Relaxed structures: Sr3MnN3

Films of Sr3MnN3 with (0001) faces were cut to different thicknesses. Each has the bulk's composition, and bare surfaces. The in-plane lattice was held at the bulk's, and all atoms relaxed.

Sr3MnN3 (P63/m), spin-polarized, relaxed in PBEsol:
{"group": "P6_3/m", "cell": {"a": 7.596, "c": 5.183}, "sites": [["Mn", "2c", "1/3", "2/3", 0.25], ["N", "6h", 0.1187, 0.6873, 0.25], ["Sr", "6h", 0.0872, 0.7266, 0.75]]}

The (0001) surface of Sr3MnN3 (P63/m), 5.2 Å film, spin-polarized, relaxed in PBEsol:
14
Lattice="7.5953 0 0 -3.7976 6.5777 0 0 0 15.5918" pbc="T T F"
Sr 0.734 2.3 6.468
Sr -2.173 4.792 6.468
Sr 1.439 6.063 6.468
N 2.881 0.78 6.628
N 5.479 2.105 6.628
N 3.032 3.693 6.628
Mn 3.798 2.193 6.73
Mn 0 4.385 8.862
N 0.765 2.885 8.964
N -1.682 4.472 8.964
N 0.916 5.798 8.964
Sr 2.359 0.514 9.124
Sr 5.97 1.786 9.124
Sr 3.064 4.278 9.124

The (0001) surface of Sr3MnN3 (P63/m), 5.2 Å film, spin-polarized, relaxed in r2SCAN:
14
Lattice="7.6343 0 0 -3.8171 6.6115 0 0 0 15.5918" pbc="T T F"
Sr 0.732 2.32 6.441
Sr -2.174 4.818 6.441
Sr 1.442 6.085 6.441
N 2.892 0.798 6.618
N 5.498 2.105 6.618
N 3.062 3.708 6.618
Mn 3.817 2.204 6.697
Mn 0 4.408 8.895
N 0.755 2.903 8.974
N -1.68 4.506 8.974
N 0.925 5.814 8.974
Sr 2.375 0.526 9.151
Sr 5.991 1.793 9.151
Sr 3.086 4.292 9.151

The (0001) surface of Sr3MnN3 (P63/m), 7.8 Å film, spin-polarized, relaxed in PBEsol:
21
Lattice="7.5953 0 0 -3.7976 6.5777 0 0 0 18.1836" pbc="T T F"
Sr 0.705 2.305 6.518
Sr -2.154 4.815 6.518
Sr 1.449 6.036 6.518
N 2.907 0.772 6.554
N 5.473 2.132 6.554
Mn 3.798 2.193 6.589
N 3.013 3.674 6.554
Sr 2.411 0.575 9.092
Sr 5.892 1.801 9.092
N 0.721 2.812 9.092
Sr 3.09 4.202 9.092
Mn 0 4.385 9.092
N -1.723 4.547 9.092
N 1.002 5.797 9.092
N 2.907 0.772 11.629
N 5.473 2.132 11.629
Mn 3.798 2.193 11.594
N 3.013 3.674 11.629
Sr 0.705 2.305 11.665
Sr -2.154 4.815 11.665
Sr 1.449 6.036 11.665

The (0001) surface of Sr3MnN3 (P63/m), 7.8 Å film, spin-polarized, relaxed in r2SCAN (doubtful):
21
Lattice="7.6343 0 0 -3.8171 6.6115 0 0 0 18.1836" pbc="T T F"
N 2.889 0.79 6.531
N 5.506 2.107 6.531
Mn 3.817 2.204 6.538
Sr 0.72 2.34 6.488
N 3.057 3.715 6.531
Sr -2.15 4.818 6.488
Sr 1.43 6.065 6.488
Sr 2.448 0.59 9.092
Sr 5.899 1.825 9.092
N 0.695 2.773 9.092
Sr 3.104 4.196 9.092
Mn 0 4.408 9.092
N -1.763 4.623 9.092
N 1.068 5.827 9.092
Mn 3.817 2.204 11.646
N 2.889 0.79 11.653
N 5.506 2.107 11.653
Sr 0.72 2.34 11.695
N 3.057 3.715 11.653
Sr -2.15 4.818 11.695
Sr 1.43 6.065 11.695

The (0001) surface of Sr3MnN3 (P63/m), 10.4 Å film, spin-polarized, relaxed in PBEsol:
28
Lattice="7.5953 0 0 -3.7976 6.5777 0 0 0 20.7755" pbc="T T F"
Sr 0.706 2.296 6.514
Sr -2.162 4.818 6.514
Sr 1.456 6.041 6.514
N 2.899 0.775 6.574
N 5.474 2.123 6.574
Mn 3.798 2.193 6.62
N 3.019 3.679 6.574
Mn 0 4.385 9.017
Sr 2.421 0.573 9.115
Sr 5.889 1.811 9.115
N 0.724 2.818 9.052
Sr 3.083 4.194 9.115
N -1.719 4.542 9.052
N 0.995 5.795 9.052
N 2.802 0.782 11.723
N 5.517 2.036 11.723
Sr 0.715 2.383 11.66
N 3.074 3.76 11.723
Sr -2.091 4.767 11.66
Sr 1.376 6.005 11.66
Mn 3.798 2.193 11.759
N 0.778 2.899 14.201
Mn 0 4.385 14.156
N -1.677 4.454 14.201
N 0.898 5.803 14.201
Sr 2.342 0.536 14.261
Sr 5.96 1.76 14.261
Sr 3.091 4.281 14.261

The (0001) surface of Sr3MnN3 (P63/m), 10.4 Å film, spin-polarized, relaxed in r2SCAN (doubtful):
28
Lattice="7.6343 0 0 -3.8171 6.6115 0 0 0 20.7755" pbc="T T F"
N 2.889 0.804 6.514
N 5.493 2.1 6.514
Mn 3.817 2.204 6.54
Sr 0.72 2.346 6.46
N 3.069 3.707 6.514
Sr -2.145 4.815 6.46
Sr 1.425 6.062 6.46
N 0.706 2.782 9.017
Mn 0 4.408 8.989
N -1.761 4.609 9.017
N 1.055 5.832 9.017
Sr 2.445 0.59 9.106
Sr 5.901 1.822 9.106
Sr 3.105 4.199 9.106
Sr 0.712 2.412 11.669
Sr -2.084 4.789 11.669
Sr 1.372 6.022 11.669
N 2.763 0.78 11.759
N 5.578 2.003 11.759
Mn 3.817 2.204 11.786
N 3.111 3.829 11.759
Mn 0 4.408 14.235
Sr 2.392 0.55 14.316
Sr 5.962 1.796 14.316
N 0.748 2.904 14.261
Sr 3.097 4.265 14.316
N -1.676 4.512 14.261
N 0.928 5.807 14.261

The (0001) surface of Sr3MnN3 (P63/m), 13.0 Å film, spin-polarized, relaxed in PBEsol:
35
Lattice="7.5953 0 0 -3.7976 6.5777 0 0 0 23.3673" pbc="T T F"
Sr 0.706 2.301 6.511
Sr -2.158 4.816 6.511
Sr 1.452 6.039 6.511
N 2.9 0.775 6.563
N 5.474 2.124 6.563
Mn 3.798 2.193 6.603
N 3.018 3.679 6.563
Mn 0 4.385 9.049
Sr 2.418 0.575 9.101
Sr 5.888 1.806 9.101
N 0.724 2.819 9.058
Sr 3.087 4.196 9.101
N -1.718 4.542 9.058
N 0.995 5.795 9.058
N 2.8 0.786 11.684
N 5.514 2.032 11.684
Mn 3.798 2.193 11.684
Sr 0.712 2.394 11.684
N 3.078 3.759 11.684
Sr -2.08 4.764 11.684
Sr 1.368 5.997 11.684
Sr 2.418 0.575 14.266
Sr 5.888 1.806 14.266
N 0.724 2.819 14.309
Sr 3.087 4.196 14.266
Mn 0 4.385 14.319
N -1.718 4.542 14.309
N 0.995 5.795 14.309
N 2.9 0.775 16.804
N 5.474 2.124 16.804
Mn 3.798 2.193 16.765
N 3.018 3.679 16.804
Sr 0.706 2.301 16.856
Sr -2.158 4.816 16.856
Sr 1.452 6.039 16.856

The (0001) surface of Sr3MnN3 (P63/m), 13.0 Å film, spin-polarized, relaxed in r2SCAN (doubtful):
35
Lattice="7.6343 0 0 -3.8171 6.6115 0 0 0 23.3673" pbc="T T F"
Sr 0.717 2.346 6.438
Sr -2.143 4.818 6.438
Sr 1.427 6.059 6.438
N 2.892 0.808 6.479
N 5.489 2.1 6.479
Mn 3.817 2.204 6.496
N 3.071 3.703 6.479
N 0.701 2.779 8.985
Mn 0 4.408 8.965
N -1.761 4.615 8.985
N 1.06 5.829 8.985
Sr 2.438 0.588 9.084
Sr 5.906 1.817 9.084
Sr 3.107 4.207 9.084
N 2.787 0.779 11.684
N 5.566 2.024 11.684
Mn 3.817 2.204 11.684
Sr 0.711 2.417 11.684
N 3.098 3.809 11.684
Sr -2.08 4.787 11.684
Sr 1.368 6.019 11.684
Sr 2.438 0.588 14.283
Sr 5.906 1.817 14.283
Sr 3.107 4.207 14.283
N 0.701 2.779 14.383
Mn 0 4.408 14.403
N -1.761 4.615 14.383
N 1.06 5.829 14.383
N 2.892 0.808 16.888
N 5.489 2.1 16.888
Mn 3.817 2.204 16.872
Sr 0.717 2.346 16.929
N 3.071 3.703 16.888
Sr -2.143 4.818 16.929
Sr 1.427 6.059 16.929
